Relaxed structures: SiS2

Films of SiS2 with (110) faces were cut to different thicknesses. Each has the bulk's composition, and bare surfaces. The in-plane lattice was held at the bulk's, and all atoms relaxed.

The (110) surface of SiS2 (I-42d), 7.6 Å film, relaxed in PBE (GPAW):
12
Lattice="5.91 0.1417 0 -0.6689 5.8737 0 0 0 18.8624" pbc="T T F"
S 4.991 1.379 5.494
S 1.688 3.552 6.595
Si -0.229 2.586 6.731
S 4.681 3.736 8.32
Si 2.653 2.988 8.435
S 2.274 0.868 8.551
S 1.939 3.805 10.311
Si 2.319 5.925 10.428
S 5.015 0.799 10.542
Si -0.564 5.523 12.132
S 2.022 0.615 12.267
S 4.657 4.316 13.368

The (110) surface of SiS2 (I-42d), 9.5 Å film, relaxed in PBE (GPAW):
15
Lattice="5.91 0.1417 0 -0.6689 5.8737 0 0 0 20.7703" pbc="T T F"
S 4.988 1.389 5.452
S 1.697 3.552 6.536
Si -0.225 2.597 6.684
S 4.691 3.747 8.278
Si 2.663 3.006 8.381
S 2.279 0.885 8.509
S 1.896 3.822 10.233
Si 2.297 5.935 10.385
S 5.005 0.748 10.538
S 2.056 0.629 12.261
Si -0.662 5.832 12.389
S 4.792 3.863 12.493
Si 0.018 2.875 14.086
S 5.244 0.982 14.234
S 1.259 3.75 15.318

The (110) surface of SiS2 (I-42d), 11.4 Å film, relaxed in PBE (GPAW):
18
Lattice="5.91 0.1417 0 -0.6689 5.8737 0 0 0 22.6781" pbc="T T F"
S 4.981 1.398 5.395
S 1.692 3.551 6.492
Si -0.231 2.597 6.635
S 4.686 3.74 8.235
Si 2.658 2.999 8.336
S 2.279 0.876 8.451
S 1.891 3.809 10.19
Si 2.283 5.923 10.332
S 4.99 0.743 10.495
S 2.035 0.672 12.183
Si 5.238 5.994 12.346
S 4.846 3.88 12.488
S 5.234 0.947 14.227
Si -0.297 2.928 14.342
S 1.732 3.669 14.444
Si 2.724 2.668 16.043
S 4.647 3.622 16.186
S 2.026 1.327 17.283

The (110) surface of SiS2 (I-42d), 13.4 Å film, relaxed in PBE (GPAW):
21
Lattice="5.91 0.1417 0 -0.6689 5.8737 0 0 0 24.586" pbc="T T F"
S 4.979 1.399 5.345
S 1.691 3.552 6.441
Si -0.232 2.599 6.584
S 4.685 3.745 8.181
Si 2.657 3.003 8.287
S 2.28 0.88 8.405
S 1.893 3.815 10.141
Si 2.288 5.928 10.285
S 4.999 0.742 10.437
S 2.046 0.678 12.138
Si -0.663 5.868 12.293
S 4.849 3.896 12.448
S 5.19 0.962 14.149
Si -0.318 2.937 14.301
S 1.721 3.618 14.445
S 4.682 3.636 16.181
Si 2.63 2.972 16.3
S 2.173 0.862 16.405
Si 2.634 5.89 18.002
S 1.954 3.854 18.145
S 4.537 0.892 19.241
